Relaxed structures: LiB2C4

In LiB2C4, one B atom in 8 was replaced by N, Al or Cl. All runs used one cell of 28 atoms, in which the atoms and the lattice relaxed.

LiB2C4 (Cmmm), relaxed in PBE (VASP):
{"group": "Cmmm", "cell": {"a": 4.575, "b": 7.866, "c": 3.7}, "sites": [["B", "4h", 0.1779, 0.5, 0.5], ["C", "8q", 0.1574, 0.1735, 0.5], ["Li", "2a", 0, 0, 0]]}

N substituting for B in LiB2C4 (Cmmm), 1 in 8, relaxed in PBE (VASP):
28
Lattice="-4.5133 0 -3.7918 4.5133 0 -3.7918 0 -7.787 3.7918" pbc="T T T"
Li 0.022 0 -7.504
C -0.698 -1.334 -5.688
C 0.764 -1.337 -5.688
B -1.442 0 -5.688
B 1.548 0 -5.688
Li 0.022 0 -3.871
Li 2.248 -3.894 -3.792
C -0.698 -6.453 -1.896
C 0.764 -6.45 -1.896
C -2.998 -5.26 -1.896
C 2.96 -5.282 -1.896
C -1.543 -5.249 -1.896
C 1.538 -5.244 -1.896
B -3.715 -3.908 -1.896
B -0.813 -3.87 -1.896
B 0.799 -3.879 -1.896
B 3.7 -3.917 -1.896
C -2.975 -2.543 -1.896
C -1.553 -2.505 -1.896
C 1.515 -2.527 -1.896
C 2.97 -2.538 -1.896
C -0.759 -1.286 -1.896
C 0.684 -1.306 -1.896
N -1.446 0 -1.896
B 1.444 0 -1.896
Li 2.248 -3.894 0
C -0.759 -6.502 1.896
C 0.684 -6.481 1.896

Al substituting for B in LiB2C4 (Cmmm), 1 in 8, relaxed in PBE (VASP):
28
Lattice="-4.9177 0 -4.3637 4.0555 0 -3.3357 0.4311 -7.954 3.8497" pbc="T T T"
C -1.356 -1.358 -5.97
C 0.101 -1.391 -5.726
B -3.919 -3.979 -2.374
B -1.642 -7.948 -2.283
C -3.188 -5.359 -2.349
C -3.194 -2.639 -2.293
C -1.739 -5.372 -2.227
B -1.016 -4.007 -2.171
C -0.925 -6.585 -2.12
C -1.765 -2.654 -2.107
C 0.533 -6.552 -1.876
B 0.568 -3.964 -1.86
C 0.447 -1.386 -1.882
C 1.292 -5.304 -1.779
C 1.298 -2.584 -1.835
B 1.111 -7.948 -1.685
B 3.471 -3.936 -1.657
C 2.747 -2.571 -1.713
C -1 -1.515 -1.749
C 2.722 -5.289 -1.593
Li -3.628 -7.948 -0.384
Li -2.426 -4.076 -0.431
Al 2.712 -7.948 -0.167
Li 2.061 -3.867 0.083
Li -0.282 -7.948 0.25
B 1.59 -7.948 1.841
C 0.878 -6.557 1.968
C -0.569 -6.428 2.1

Cl substituting for B in LiB2C4 (Cmmm), 1 in 8, relaxed in PBE (VASP):
28
Lattice="-4.3325 -0.6167 -3.8886 4.8711 -0.6741 -4.5223 -0.2198 -7.1562 2.8954" pbc="T T T"
C 1.142 -2.282 -6.569
C -0.317 -2.261 -6.438
Li -0.072 -7.694 -5.164
Li 2.415 -4.058 -4.64
Li 0.529 -1.21 -4.569
B 1.524 -8.058 -3.617
B -1.357 -8.108 -3.296
C 0.864 -6.752 -3.258
C -0.597 -6.757 -3.107
C 1.695 -5.561 -3.076
C 3.178 -5.544 -3.086
C -1.381 -5.545 -2.791
B 1.042 -4.237 -2.79
B 3.986 -4.246 -2.838
C -2.835 -5.54 -2.683
C 3.273 -2.9 -2.653
B -0.634 -4.173 -2.628
C 1.855 -2.932 -2.621
B -3.607 -4.22 -2.371
C -1.554 -2.882 -2.363
C -0.328 -2.438 -2.389
C 0.945 -1.816 -2.411
C -2.966 -2.855 -2.253
B 1.522 -0.359 -2.212
Li 2.451 -4.515 -1.028
Cl -1.679 -7.175 0.104
C 0.63 -6.106 0.97
C -0.788 -5.879 1.019
